Relaxed structures: MgHgZn2Te4

Films of MgHgZn2Te4 with (11-20) faces were cut to different thicknesses. Each has the bulk's composition, and bare surfaces. The in-plane lattice was held at the bulk's, and all atoms relaxed.

MgHgZn2Te4 (P3m1), relaxed in HSE06:
{"group": "P3m1", "cell": {"a": 4.465, "c": 14.717}, "sites": [["Hg", "1a", 0, 0, 0.2532], ["Mg", "1a", 0, 0, 0.7504], ["Te", "1a", 0, 0, 0.4448], ["Te", "1a", 0, 0, 0.941], ["Te", "1c", "2/3", "1/3", 0.1791], ["Te", "1c", "2/3", "1/3", 0.6825], ["Zn", "1c", "2/3", "1/3", 0.501], ["Zn", "1c", "2/3", "1/3", 0.998]]}

MgHgZn2Te4 (P3m1), relaxed in PBEsol:
{"group": "P3m1", "cell": {"a": 4.416, "c": 14.61}, "sites": [["Hg", "1a", 0, 0, 0.2539], ["Mg", "1a", 0, 0, 0.751], ["Te", "1a", 0, 0, 0.445], ["Te", "1a", 0, 0, 0.9425], ["Te", "1c", "2/3", "1/3", 0.1785], ["Te", "1c", "2/3", "1/3", 0.6807], ["Zn", "1c", "2/3", "1/3", 0.5002], ["Zn", "1c", "2/3", "1/3", 0.9984]]}

The (11-20) surface of MgHgZn2Te4 (P3m1), 4.4 Å film, relaxed in HSE06:
16
Lattice="14.7171 0 0 0 7.7331 0 0 0 15.2079" pbc="T T F"
Te 12.208 6.345 6.148
Te 4.801 6.457 6.212
Te 0.989 3.839 6.396
Te 8.321 3.968 6.39
Zn 14.569 6.049 7.187
Zn 7.178 6.154 7.224
Hg 10.931 4.147 7.308
Mg 3.55 4.285 7.278
Hg 10.931 0.28 7.9
Mg 3.55 0.419 7.93
Zn 14.569 2.182 8.021
Zn 7.178 2.288 7.984
Te 8.321 0.101 8.818
Te 0.989 7.706 8.812
Te 4.801 2.59 8.996
Te 12.208 2.478 9.06

The (11-20) surface of MgHgZn2Te4 (P3m1), 4.4 Å film, relaxed in PBEsol:
16
Lattice="14.6103 0 0 0 7.6485 0 0 0 15.2079" pbc="T T F"
Te 12.133 6.244 6.143
Te 4.783 6.389 6.176
Te 0.977 3.784 6.399
Te 8.253 3.951 6.401
Zn 14.461 5.971 7.195
Zn 7.116 6.115 7.232
Hg 10.846 4.081 7.335
Mg 3.524 4.257 7.315
Hg 10.846 0.256 7.873
Mg 3.524 0.433 7.893
Zn 14.461 2.147 8.013
Zn 7.116 2.291 7.976
Te 8.253 0.127 8.807
Te 0.977 7.608 8.809
Te 4.783 2.565 9.032
Te 12.133 2.42 9.065

The (11-20) surface of MgHgZn2Te4 (P3m1), 4.4 Å film, relaxed in r2SCAN:
16
Lattice="14.7195 0 0 0 7.7072 0 0 0 15.2079" pbc="T T F"
Te 12.227 6.314 6.126
Te 4.812 6.44 6.21
Te 0.981 3.813 6.411
Te 8.318 3.97 6.404
Zn 14.563 6.019 7.182
Zn 7.175 6.146 7.228
Hg 10.935 4.126 7.332
Mg 3.547 4.277 7.283
Hg 10.935 0.272 7.876
Mg 3.547 0.424 7.925
Zn 14.563 2.165 8.026
Zn 7.175 2.293 7.979
Te 8.318 0.116 8.804
Te 0.981 7.667 8.797
Te 4.812 2.586 8.998
Te 12.227 2.46 9.082

The (11-20) surface of MgHgZn2Te4 (P3m1), 6.6 Å film, relaxed in HSE06:
24
Lattice="14.7171 0 0 0 7.7331 0 0 0 17.4159" pbc="T T F"
Te 12.149 6.622 6.212
Te 4.721 6.595 6.273
Te 0.881 3.738 6.391
Te 8.196 3.751 6.405
Mg 3.521 4.236 6.861
Hg 10.844 4.299 6.879
Zn 7.129 6.04 7.024
Zn 14.55 6.026 6.991
Te 4.752 2.586 8.708
Zn 7.494 2.626 8.708
Te 12.151 2.59 8.708
Zn 0.149 2.652 8.708
Hg 11.268 7.585 8.708
Te 0.968 7.711 8.708
Mg 3.848 7.651 8.708
Te 8.313 7.714 8.708
Zn 7.129 6.04 10.392
Zn 14.55 6.026 10.425
Hg 10.844 4.299 10.537
Mg 3.521 4.236 10.555
Te 0.881 3.738 11.024
Te 8.196 3.751 11.011
Te 4.721 6.595 11.143
Te 12.149 6.622 11.204

The (11-20) surface of MgHgZn2Te4 (P3m1), 6.6 Å film, relaxed in PBEsol:
24
Lattice="14.6103 0 0 0 7.6485 0 0 0 17.4159" pbc="T T F"
Te 12.071 6.553 6.225
Te 4.71 6.542 6.264
Te 0.848 3.69 6.408
Te 8.138 3.717 6.43
Mg 3.486 4.203 6.882
Hg 10.777 4.249 6.941
Zn 14.432 5.955 7.045
Zn 7.071 5.969 7.077
Te 8.247 0.007 8.708
Te 12.081 2.515 8.708
Zn 0.149 2.626 8.708
Te 4.743 2.555 8.708
Zn 7.44 2.625 8.708
Mg 3.837 7.549 8.708
Hg 11.145 7.454 8.708
Te 0.963 7.642 8.708
Zn 7.071 5.969 10.339
Zn 14.432 5.955 10.371
Mg 3.486 4.203 10.534
Hg 10.777 4.249 10.475
Te 0.848 3.69 11.008
Te 8.138 3.717 10.986
Te 4.71 6.542 11.152
Te 12.071 6.553 11.191

The (11-20) surface of MgHgZn2Te4 (P3m1), 6.6 Å film, relaxed in r2SCAN:
24
Lattice="14.7195 0 0 0 7.7072 0 0 0 17.4159" pbc="T T F"
Te 12.173 6.604 6.197
Te 4.734 6.573 6.275
Te 0.873 3.726 6.4
Te 8.188 3.751 6.419
Mg 3.52 4.218 6.859
Hg 10.844 4.292 6.906
Zn 14.548 6 7.016
Zn 7.12 6.02 7.059
Zn 0.14 2.649 8.708
Te 4.76 2.577 8.708
Zn 7.491 2.627 8.708
Te 12.166 2.563 8.708
Hg 11.277 7.514 8.708
Mg 3.844 7.625 8.708
Te 0.962 7.691 8.708
Te 8.314 7.699 8.708
Zn 7.12 6.02 10.357
Zn 14.548 6 10.4
Hg 10.844 4.292 10.51
Mg 3.52 4.218 10.557
Te 0.873 3.726 11.015
Te 8.188 3.751 10.997
Te 4.734 6.573 11.141
Te 12.173 6.604 11.218

The (11-20) surface of MgHgZn2Te4 (P3m1), 8.8 Å film, relaxed in HSE06:
32
Lattice="14.7171 0 0 0 7.7331 0 0 0 19.6238" pbc="T T F"
Te 12.149 6.558 6.101
Te 4.706 6.548 6.177
Te 0.872 3.771 6.411
Te 8.19 3.796 6.428
Mg 3.479 4.278 7.02
Hg 10.835 4.304 6.972
Zn 7.072 6.048 7.085
Zn 14.501 6.031 7.06
Mg 3.788 7.698 8.51
Hg 11.143 7.659 8.459
Zn 0.103 2.592 8.639
Zn 7.456 2.603 8.659
Te 0.946 7.717 8.727
Te 8.271 7.731 8.719
Te 4.741 2.575 8.774
Te 12.126 2.578 8.755
Te 0.946 3.85 10.896
Te 8.271 3.864 10.905
Te 4.741 6.442 10.85
Te 12.126 6.445 10.869
Zn 0.103 6.459 10.985
Zn 7.456 6.47 10.965
Mg 3.788 3.832 11.114
Hg 11.143 3.792 11.165
Zn 7.072 2.181 12.539
Mg 3.479 0.412 12.604
Zn 14.501 2.164 12.564
Hg 10.835 0.438 12.652
Te 0.872 7.637 13.212
Te 8.19 7.663 13.195
Te 4.706 2.682 13.447
Te 12.149 2.691 13.522

The (11-20) surface of MgHgZn2Te4 (P3m1), 8.8 Å film, relaxed in PBEsol:
32
Lattice="14.6103 0 0 0 7.6485 0 0 0 19.6238" pbc="T T F"
Te 12.076 6.494 6.113
Te 4.686 6.479 6.16
Te 0.842 3.719 6.457
Te 8.131 3.762 6.486
Hg 10.765 4.275 7.043
Mg 3.441 4.25 7.089
Zn 7.002 5.982 7.133
Zn 14.383 5.961 7.108
Hg 11.048 7.539 8.472
Mg 3.767 7.606 8.495
Te 8.21 0.012 8.72
Zn 0.097 2.565 8.674
Zn 7.413 2.587 8.696
Te 0.933 7.64 8.738
Te 4.737 2.54 8.805
Te 12.047 2.524 8.775
Te 12.047 6.349 10.849
Te 4.737 6.364 10.819
Te 0.933 3.816 10.886
Te 8.21 3.836 10.904
Zn 0.097 6.389 10.95
Zn 7.413 6.411 10.928
Mg 3.767 3.782 11.129
Hg 11.048 3.715 11.151
Mg 3.441 0.426 12.535
Zn 14.383 2.137 12.515
Zn 7.002 2.157 12.491
Hg 10.765 0.451 12.581
Te 8.131 7.586 13.138
Te 0.842 7.543 13.167
Te 4.686 2.655 13.464
Te 12.076 2.669 13.511

The (11-20) surface of MgHgZn2Te4 (P3m1), 8.8 Å film, relaxed in r2SCAN:
32
Lattice="14.7195 0 0 0 7.7072 0 0 0 19.6238" pbc="T T F"
Te 12.175 6.542 6.082
Te 4.717 6.526 6.178
Te 0.858 3.755 6.435
Te 8.188 3.792 6.458
Mg 3.476 4.259 7.017
Hg 10.84 4.31 7.006
Zn 7.061 6.026 7.111
Zn 14.496 6.009 7.078
Hg 11.141 7.603 8.453
Mg 3.789 7.67 8.513
Te 8.266 0.005 8.715
Zn 0.099 2.585 8.66
Zn 7.455 2.603 8.678
Te 0.942 7.693 8.723
Te 4.751 2.567 8.771
Te 12.141 2.556 8.762
Te 0.942 3.84 10.901
Te 8.266 3.859 10.908
Te 4.751 6.421 10.853
Te 12.141 6.409 10.862
Zn 7.455 6.456 10.946
Zn 0.099 6.439 10.964
Mg 3.789 3.817 11.111
Hg 11.141 3.749 11.171
Zn 7.061 2.172 12.513
Zn 14.496 2.155 12.546
Mg 3.476 0.406 12.607
Hg 10.84 0.456 12.618
Te 0.858 7.609 13.189
Te 8.188 7.646 13.166
Te 4.717 2.672 13.446
Te 12.175 2.689 13.542

The (11-20) surface of MgHgZn2Te4 (P3m1), 11.0 Å film, relaxed in HSE06:
40
Lattice="14.7171 0 0 0 7.7331 0 0 0 21.8318" pbc="T T F"
Te 12.134 6.601 6.117
Te 4.688 6.584 6.204
Te 0.846 3.776 6.418
Te 8.159 3.79 6.434
Mg 3.467 4.282 6.932
Hg 10.805 4.334 6.882
Zn 7.052 6.047 7.087
Zn 14.485 6.04 7.056
Hg 11.121 7.641 8.515
Te 4.736 2.559 8.649
Te 12.123 2.565 8.613
Mg 3.77 7.682 8.575
Zn 0.093 2.605 8.666
Zn 7.439 2.6 8.682
Te 0.931 7.728 8.723
Te 8.254 7.729 8.726
Te 0.929 3.846 10.916
Mg 3.754 3.824 10.916
Te 8.256 3.847 10.916
Hg 11.111 3.814 10.916
Zn 0.078 6.425 10.916
Te 4.72 6.443 10.916
Zn 7.419 6.423 10.916
Te 12.112 6.466 10.916
Te 0.931 7.728 13.108
Te 8.254 7.729 13.106
Zn 0.093 2.605 13.166
Te 4.736 2.559 13.183
Zn 7.439 2.6 13.15
Te 12.123 2.565 13.218
Hg 11.121 7.641 13.316
Mg 3.77 7.682 13.257
Zn 7.052 6.047 14.745
Zn 14.485 6.04 14.775
Mg 3.467 4.282 14.9
Hg 10.805 4.334 14.949
Te 0.846 3.776 15.414
Te 8.159 3.79 15.397
Te 4.688 6.584 15.628
Te 12.134 6.601 15.715

The (11-20) surface of MgHgZn2Te4 (P3m1), 11.0 Å film, relaxed in PBEsol:
40
Lattice="14.6103 0 0 0 7.6485 0 0 0 21.8318" pbc="T T F"
Te 12.061 6.542 6.146
Te 4.673 6.528 6.207
Te 0.811 3.728 6.47
Te 8.103 3.759 6.496
Mg 3.429 4.256 6.988
Hg 10.737 4.303 6.963
Zn 14.365 5.972 7.126
Zn 6.985 5.979 7.156
Hg 11.016 7.526 8.536
Te 12.045 2.511 8.639
Mg 3.746 7.585 8.585
Te 4.733 2.524 8.661
Zn 0.084 2.576 8.704
Zn 7.398 2.583 8.718
Te 0.915 0.003 8.757
Te 8.186 0.007 8.758
Te 0.909 3.805 10.916
Mg 3.727 3.764 10.916
Te 8.205 3.812 10.916
Hg 11.036 3.766 10.916
Zn 7.37 6.347 10.916
Zn 0.076 6.35 10.916
Te 4.708 6.366 10.916
Te 12.036 6.393 10.916
Te 0.915 0.003 13.075
Te 8.186 0.007 13.074
Zn 0.084 2.576 13.128
Zn 7.398 2.583 13.114
Te 4.733 2.524 13.171
Te 12.045 2.511 13.193
Mg 3.746 7.585 13.247
Hg 11.016 7.526 13.296
Zn 6.985 5.979 14.676
Zn 14.365 5.972 14.706
Mg 3.429 4.256 14.844
Hg 10.737 4.303 14.868
Te 8.103 3.759 15.336
Te 0.811 3.728 15.362
Te 4.673 6.528 15.624
Te 12.061 6.542 15.686

The (11-20) surface of MgHgZn2Te4 (P3m1), 11.0 Å film, relaxed in r2SCAN:
40
Lattice="14.7195 0 0 0 7.7072 0 0 0 21.8318" pbc="T T F"
Te 12.163 6.588 6.104
Te 4.701 6.561 6.207
Te 0.836 3.765 6.441
Te 8.157 3.789 6.463
Mg 3.466 4.264 6.933
Hg 10.809 4.341 6.915
Zn 7.042 6.026 7.121
Zn 14.483 6.018 7.084
Hg 11.114 7.588 8.51
Te 12.138 2.544 8.614
Mg 3.767 7.654 8.577
Te 8.246 0.002 8.736
Te 4.746 2.55 8.65
Zn 0.087 2.598 8.681
Zn 7.438 2.599 8.696
Te 0.926 7.705 8.734
Te 0.926 3.833 10.916
Mg 3.753 3.807 10.916
Te 8.25 3.839 10.916
Hg 11.111 3.785 10.916
Zn 0.077 6.4 10.916
Te 4.727 6.422 10.916
Zn 7.415 6.403 10.916
Te 12.128 6.439 10.916
Te 8.246 0.002 13.095
Zn 7.438 2.599 13.136
Te 0.926 7.705 13.098
Te 4.746 2.55 13.182
Te 12.138 2.544 13.217
Zn 0.087 2.598 13.15
Hg 11.114 7.588 13.322
Mg 3.767 7.654 13.255
Zn 7.042 6.026 14.71
Zn 14.483 6.018 14.747
Mg 3.466 4.264 14.899
Hg 10.809 4.341 14.917
Te 0.836 3.765 15.391
Te 8.157 3.789 15.369
Te 4.701 6.561 15.624
Te 12.163 6.588 15.728
